Relaxed structures: K2TlI3

In K2TlI3, a fraction x of the K atoms was replaced by Rb. Every composition used one cell of 12 atoms with 4 of these sites, and the atoms and the lattice relaxed.

K2TlI3 (Immm), relaxed in r2SCAN (our DFT code):
{"group": "Immm", "cell": {"a": 5.004, "b": 7.073, "c": 15.052}, "sites": [["I", "2d", 0, 0.5, 0], ["I", "4j", 0, 0.5, 0.333], ["K", "4i", 0, 0, 0.334], ["Tl", "2a", 0, 0, 0]]}

K2TlI3 (Immm), relaxed in PBEsol (our DFT code):
{"group": "Immm", "cell": {"a": 4.927, "b": 6.953, "c": 14.812}, "sites": [["I", "2d", 0, 0.5, 0], ["I", "4j", 0, 0.5, 0.3349], ["K", "4i", 0, 0, 0.3337], ["Tl", "2a", 0, 0, 0]]}

K2TlI3 (Immm), relaxed in SOGGA (VASP):
{"group": "Immm", "cell": {"a": 4.915, "b": 6.935, "c": 14.78}, "sites": [["I", "2d", 0, 0.5, 0], ["I", "4j", 0, 0.5, 0.3357], ["K", "4i", 0, 0, 0.3335], ["Tl", "2a", 0, 0, 0]]}

K2TlI3 (Immm), relaxed in LDA (CP2K):
{"group": "Immm", "cell": {"a": 4.824, "b": 6.817, "c": 14.518}, "sites": [["I", "2d", 0, 0.5, 0], ["I", "4j", 0, 0.5, 0.3329], ["K", "4i", 0, 0, 0.3341], ["Tl", "2a", 0, 0, 0]]}

RbK3Tl2I6 (C2), relaxed in PBEsol (our DFT code):
{"group": "C2", "cell": {"a": 8.581, "b": 14.907, "c": 8.578, "beta": 109.34}, "sites": [["I", "4c", 0.2428, 0.3347, 0.7519], ["I", "4c", 0.2447, 0.1613, 0.2451], ["I", "4c", 0.2452, 0.5035, 0.2457], ["K", "2a", 0, 0.3341, 0], ["K", "2a", 0, 0.6688, 0], ["K", "2b", 0, 0.1655, 0.5], ["Rb", "2b", 0, 0.8335, 0.5], ["Tl", "2a", 0, 0.9986, 0], ["Tl", "2b", 0, 0.5005, 0.5]]}

RbK3Tl2I6 (C2), relaxed in SOGGA (VASP):
{"group": "C2", "cell": {"a": 8.559, "b": 14.874, "c": 8.556, "beta": 109.32}, "sites": [["I", "4c", 0.2427, 0.3355, 0.7516], ["I", "4c", 0.2446, 0.1606, 0.2449], ["I", "4c", 0.2452, 0.5035, 0.2456], ["K", "2a", 0, 0.334, 0], ["K", "2a", 0, 0.6691, 0], ["K", "2b", 0, 0.1656, 0.5], ["Rb", "2b", 0, 0.8333, 0.5], ["Tl", "2a", 0, 0.9985, 0], ["Tl", "2b", 0, 0.5005, 0.5]]}

RbK3Tl2I6 (C2), relaxed in LDA (CP2K):
{"group": "C2", "cell": {"a": 8.411, "b": 14.607, "c": 8.406, "beta": 109.38}, "sites": [["I", "4c", 0.2415, 0.3326, 0.7515], ["I", "4c", 0.2438, 0.163, 0.2441], ["I", "4c", 0.2442, 0.5039, 0.2445], ["K", "2a", 0, 0.3344, 0], ["K", "2a", 0, 0.6693, 0], ["K", "2b", 0, 0.1648, 0.5], ["Rb", "2b", 0, 0.8341, 0.5], ["Tl", "2a", 0, 0.9975, 0], ["Tl", "2b", 0, 0.501, 0.5]]}

KRbTlI3 (C2/c), relaxed in PBEsol (our DFT code):
{"group": "C2/c", "cell": {"a": 8.646, "b": 14.99, "c": 8.629, "beta": 109.23}, "sites": [["I", "4d", 0.25, 0.25, 0.5], ["I", "8f", 0.2372, 0.0885, 0.9963], ["K", "4e", 0, 0.0849, 0.25], ["Rb", "4e", 0, 0.4195, 0.25], ["Tl", "4e", 0, 0.2518, 0.75]]}

KRbTlI3 (C2/c), relaxed in SOGGA (VASP):
{"group": "C2/c", "cell": {"a": 8.624, "b": 14.952, "c": 8.607, "beta": 109.21}, "sites": [["I", "4d", 0.25, 0.25, 0.5], ["I", "8f", 0.2369, 0.0893, 0.9959], ["K", "4e", 0, 0.0848, 0.25], ["Rb", "4e", 0, 0.4198, 0.25], ["Tl", "4e", 0, 0.2519, 0.75]]}

KRbTlI3 (C2/c), relaxed in LDA (CP2K):
{"group": "C2/c", "cell": {"a": 8.482, "b": 14.678, "c": 8.458, "beta": 109.19}, "sites": [["I", "4d", 0.25, 0.25, 0.5], ["I", "8f", 0.2348, 0.0869, 0.9947], ["K", "4e", 0, 0.0857, 0.25], ["Rb", "4e", 0, 0.4199, 0.25], ["Tl", "4e", 0, 0.2533, 0.75]]}

KRb3Tl2I6 (C2), relaxed in PBEsol (our DFT code):
{"group": "C2", "cell": {"a": 8.697, "b": 15.099, "c": 8.693, "beta": 109.36}, "sites": [["I", "4c", 0.2427, 0.842, 0.2514], ["I", "4c", 0.2441, 0.6617, 0.7442], ["I", "4c", 0.2452, 0.9967, 0.7458], ["K", "2b", 0, 0.8328, 0.5], ["Rb", "2a", 0, 0.3315, 0], ["Rb", "2a", 0, 0.6653, 0], ["Rb", "2b", 0, 0.1689, 0.5], ["Tl", "2a", 0, 0.0012, 0], ["Tl", "2b", 0, 0.4995, 0.5]]}

KRb3Tl2I6 (C2), relaxed in SOGGA (VASP):
{"group": "C2", "cell": {"a": 8.675, "b": 15.062, "c": 8.671, "beta": 109.34}, "sites": [["I", "4c", 0.2424, 0.8428, 0.2511], ["I", "4c", 0.244, 0.6609, 0.744], ["I", "4c", 0.2452, 0.9967, 0.7458], ["K", "2b", 0, 0.8326, 0.5], ["Rb", "2a", 0, 0.3313, 0], ["Rb", "2a", 0, 0.6654, 0], ["Rb", "2b", 0, 0.1692, 0.5], ["Tl", "2a", 0, 0.0012, 0], ["Tl", "2b", 0, 0.4994, 0.5]]}

KRb3Tl2I6 (C2), relaxed in LDA (CP2K):
{"group": "C2", "cell": {"a": 8.53, "b": 14.801, "c": 8.524, "beta": 109.34}, "sites": [["I", "4c", 0.2411, 0.8408, 0.2508], ["I", "4c", 0.2429, 0.6634, 0.743], ["I", "4c", 0.2441, 0.9963, 0.7446], ["K", "2b", 0, 0.8326, 0.5], ["Rb", "2a", 0, 0.3315, 0], ["Rb", "2a", 0, 0.6644, 0], ["Rb", "2b", 0, 0.1694, 0.5], ["Tl", "2a", 0, 0.0022, 0], ["Tl", "2b", 0, 0.4989, 0.5]]}

Rb2TlI3 (Immm), relaxed in r2SCAN (our DFT code):
{"group": "Immm", "cell": {"a": 5.148, "b": 7.278, "c": 15.46}, "sites": [["I", "2d", 0, 0.5, 0], ["I", "4j", 0, 0.5, 0.3402], ["Rb", "4i", 0, 0, 0.3324], ["Tl", "2a", 0, 0, 0]]}

Rb2TlI3 (Immm), relaxed in PBEsol (our DFT code):
{"group": "Immm", "cell": {"a": 5.058, "b": 7.14, "c": 15.202}, "sites": [["I", "2d", 0, 0.5, 0], ["I", "4j", 0, 0.5, 0.3419], ["Rb", "4i", 0, 0, 0.332], ["Tl", "2a", 0, 0, 0]]}

Rb2TlI3 (started in Immm), relaxed in SOGGA (VASP):
{"group": "C2/m", "cell": {"a": 8.728, "b": 15.164, "c": 5.045, "beta": 125.3}, "sites": [["I", "2d", 0, 0.5, 0.5], ["I", "4h", 0, 0.1572, 0.5], ["Rb", "4g", 0, 0.3318, 0], ["Tl", "2a", 0, 0, 0]]}

Rb2TlI3 (Immm), relaxed in LDA (CP2K):
{"group": "Immm", "cell": {"a": 4.961, "b": 7.005, "c": 14.914}, "sites": [["I", "2d", 0, 0.5, 0], ["I", "4j", 0, 0.5, 0.3407], ["Rb", "4i", 0, 0, 0.332], ["Tl", "2a", 0, 0, 0]]}
